Relaxed structures: WNi3Ga2

In WNi3Ga2, a fraction x of the W atoms was replaced by Mo. Every composition used one cell of 12 atoms with 2 of these sites, and the atoms and the lattice relaxed.

WNi3Ga2 (P4/mmm), relaxed in r2SCAN (VASP):
{"group": "P4/mmm", "cell": {"a": 2.735, "c": 9.846}, "sites": [["Ga", "2g", 0, 0, 0.3403], ["Ni", "1d", 0.5, 0.5, 0.5], ["Ni", "2h", 0.5, 0.5, 0.1814], ["W", "1a", 0, 0, 0]]}

WNi3Ga2 (P4/mmm), relaxed in PBEsol (VASP):
{"group": "P4/mmm", "cell": {"a": 2.724, "c": 9.854}, "sites": [["Ga", "2g", 0, 0, 0.3399], ["Ni", "1d", 0.5, 0.5, 0.5], ["Ni", "2h", 0.5, 0.5, 0.18], ["W", "1a", 0, 0, 0]]}

MoWNi6Ga4 (I4/mmm), relaxed in PBEsol (VASP):
{"group": "I4/mmm", "cell": {"a": 3.838, "c": 19.79}, "sites": [["Ga", "4e", 0, 0, 0.1695], ["Ga", "4e", 0, 0, 0.33], ["Mo", "2a", 0, 0, 0], ["Ni", "4d", 0, 0.5, 0.25], ["Ni", "8g", 0, 0.5, 0.0899], ["W", "2b", 0, 0, 0.5]]}

MoNi3Ga2 (P4/mmm), relaxed in r2SCAN (VASP):
{"group": "P4/mmm", "cell": {"a": 2.721, "c": 9.909}, "sites": [["Ga", "2g", 0, 0, 0.3397], ["Mo", "1a", 0, 0, 0], ["Ni", "1d", 0.5, 0.5, 0.5], ["Ni", "2h", 0.5, 0.5, 0.1816]]}

MoNi3Ga2 (P4/mmm), relaxed in PBEsol (VASP):
{"group": "P4/mmm", "cell": {"a": 2.706, "c": 9.934}, "sites": [["Ga", "2g", 0, 0, 0.339], ["Mo", "1a", 0, 0, 0], ["Ni", "1d", 0.5, 0.5, 0.5], ["Ni", "2h", 0.5, 0.5, 0.1798]]}
